Relaxed structures: RuIrO4

In strained RuIrO4, one O atom in 16 (next to 2 Ir and 1 Ru) was replaced by N, P or Cl. All runs used one cell of 24 atoms, in which the atoms and the lattice normal to the strained plane relaxed.

RuIrO4 (Cmmm), under -1.5% of biaxial strain in the (100) plane ({110} on the underlying tetragonal axes), relaxed in LAK (VASP):
{"group": "Cmmm", "cell": {"a": 6.232, "b": 6.529, "c": 3.087}, "sites": [["Ir", "2c", 0, 0.5, 0.5], ["O", "4h", 0.1924, 0, 0.5], ["O", "4i", 0, 0.304, 0], ["Ru", "2a", 0, 0, 0]]}

N substituting for O (next to 2 Ir and 1 Ru) in RuIrO4 (Cmmm), under -1.5% of biaxial strain in the (100) plane ({110} on the underlying tetragonal axes), 1 in 16, relaxed in LAK (VASP):
{"group": "Imm2", "cell": {"a": 6.232, "b": 12.346, "c": 6.528}, "sites": [["Ir", "4d", 0, 0.1253, 0.5013], ["Ir", "4d", 0, 0.3775, 0.5062], ["N", "2b", 0, 0.5, 0.6938], ["O", "2a", 0, 0, 0.3047], ["O", "2a", 0, 0, 0.6972], ["O", "2b", 0, 0.5, 0.3065], ["O", "4d", 0, 0.2487, 0.3031], ["O", "4d", 0, 0.2505, 0.6983], ["O", "8e", 0.192, 0.1249, 0.0008], ["O", "8e", 0.1926, 0.3744, 0.9984], ["Ru", "2a", 0, 0, 0.9997], ["Ru", "2b", 0, 0.5, 0.9804], ["Ru", "4d", 0, 0.2497, 0.0015]]}

P substituting for O (next to 2 Ir and 1 Ru) in RuIrO4 (Cmmm), under -1.5% of biaxial strain in the (100) plane ({110} on the underlying tetragonal axes), 1 in 16, relaxed in LAK (VASP):
{"group": "Imm2", "cell": {"a": 6.232, "b": 12.346, "c": 6.785}, "sites": [["Ir", "4d", 0, 0.1238, 0.4938], ["Ir", "4d", 0, 0.3713, 0.5055], ["O", "2a", 0, 0, 0.2961], ["O", "2a", 0, 0, 0.6897], ["O", "2b", 0, 0.5, 0.3254], ["O", "4d", 0, 0.2415, 0.2894], ["O", "4d", 0, 0.2476, 0.6928], ["O", "8e", 0.1911, 0.1258, 0.9878], ["O", "8e", 0.1939, 0.3732, 0.0117], ["P", "2b", 0, 0.5, 0.716], ["Ru", "2a", 0, 0, 0.9823], ["Ru", "2b", 0, 0.5, 0.0322], ["Ru", "4d", 0, 0.2485, 0.9986]]}

Cl substituting for O (next to 2 Ir and 1 Ru) in RuIrO4 (Cmmm), under -1.5% of biaxial strain in the (100) plane ({110} on the underlying tetragonal axes), 1 in 16, relaxed in PBEsol (VASP):
{"group": "Imm2", "cell": {"a": 6.232, "b": 12.346, "c": 6.616}, "sites": [["Cl", "2b", 0, 0.5, 0.71], ["Ir", "4d", 0, 0.1226, 0.4967], ["Ir", "4d", 0, 0.3668, 0.4909], ["O", "2a", 0, 0, 0.2987], ["O", "2a", 0, 0, 0.6936], ["O", "2b", 0, 0.5, 0.3199], ["O", "4d", 0, 0.2441, 0.2948], ["O", "4d", 0, 0.2468, 0.6909], ["O", "8e", 0.1895, 0.1267, 0.99], ["O", "8e", 0.1917, 0.3748, 0.0118], ["Ru", "2a", 0, 0, 0.993], ["Ru", "2b", 0, 0.5, 0.0405], ["Ru", "4d", 0, 0.25, 0.9953]]}

Cl substituting for O (next to 2 Ir and 1 Ru) in RuIrO4 (Cmmm), under -1.5% of biaxial strain in the (100) plane ({110} on the underlying tetragonal axes), 1 in 16, relaxed in LAK (VASP):
{"group": "Imm2", "cell": {"a": 6.232, "b": 12.346, "c": 6.803}, "sites": [["Cl", "2b", 0, 0.5, 0.7124], ["Ir", "4d", 0, 0.1224, 0.4959], ["Ir", "4d", 0, 0.3666, 0.4906], ["O", "2a", 0, 0, 0.299], ["O", "2a", 0, 0, 0.6927], ["O", "2b", 0, 0.5, 0.3207], ["O", "4d", 0, 0.2442, 0.2949], ["O", "4d", 0, 0.2471, 0.6893], ["O", "8e", 0.1911, 0.1268, 0.9888], ["O", "8e", 0.1931, 0.3752, 0.0129], ["Ru", "2a", 0, 0, 0.9904], ["Ru", "2b", 0, 0.5, 0.0468], ["Ru", "4d", 0, 0.2502, 0.9948]]}
